Crystal record: AgScGeO4 (I-4)

AgScGeO4 was modelled from AgAlGeO4 (I-4) by replacing Al by Sc.

Method
r2SCAN: meta-GGA DFT (our DFT code), gave the structure
HSE06: hybrid DFT (our DFT code), at the r2SCAN geometry
PBEsol: plane-wave DFT (our DFT code), relaxed for itself
MACE-MPA-0: machine-learned potential, relaxed for itself

Computing times, on virtual CPUs of a shared AMD EPYC server
Method | k-points | One run
r2SCAN (our DFT code) | 7×7×7 | 57 s on 1 CPU
PBEsol (our DFT code) | 7×7×7 | 29 s on 1 CPU
r2SCAN+D3(BJ) (our DFT code) | 7×7×7 | 2 min on 1 CPU
TASK (VASP) | 7×7×7 | not given
HSE06 (our DFT code) | 4×4×4 | 60 s on 1 CPU
DD-RSH-CAM (our DFT code) | 4×4×4 | 75 s on 1 CPU
MACE-MPA-0 | n/a | under 1 s on 1 CPU
One run is the wall time to compute the 7-atom cell from scratch, at fixed geometry with those k-points, plus any analysis of its bands, orbitals and charges, which differs between methods. One run of DD-RSH-CAM (our DFT code) leaves out the run for its permittivity.

Properties
Property | r2SCAN | HSE06 | PBEsol | MACE-MPA-0
Band gap (eV) | 2.33 | 3.59 | 1.77 | n/a
Formation energy (eV/atom) | −2.078 | n/a | −1.919 | −2.072
Volume per atom (Å³) | 16.29 | n/a | 16.02 | 17.33
Mean static permittivity | 7.4 | n/a | 8.0 | n/a
Bulk modulus (GPa) | n/a | n/a | 63 | 49
Harmonic-mean electron mass (m_e) | 0.553 | n/a | 0.553 | n/a

In r2SCAN the gap is indirect; the valence edge is mainly Ag d and O p; the conduction edge is mainly Ag s and Sc s. The hybrid DD-RSH-CAM in our DFT code disagrees on the band gap, giving 5.71 eV.

Stability
At 0 K, r2SCAN finds no imaginary vibration at the zone centre.

Structure
data_AgScGeO4
_symmetry_space_group_name_H-M 'I-4'
_symmetry_Int_Tables_number 82
_cell_length_a 5.255
_cell_length_b 5.255
_cell_length_c 8.256
_cell_angle_alpha 90
_cell_angle_beta 90
_cell_angle_gamma 90
loop_
_atom_site_label
_atom_site_fract_x
_atom_site_fract_y
_atom_site_fract_z
O1 0.343 0.2231 0.1283
Sc1 0 0 0.5
Ge1 0.5 0 0.25
Ag1 0 0 0

Sc has 4 O at 1.98 Å; Ag has 4 O at 2.40 Å; Ge has 4 O at 1.75 Å.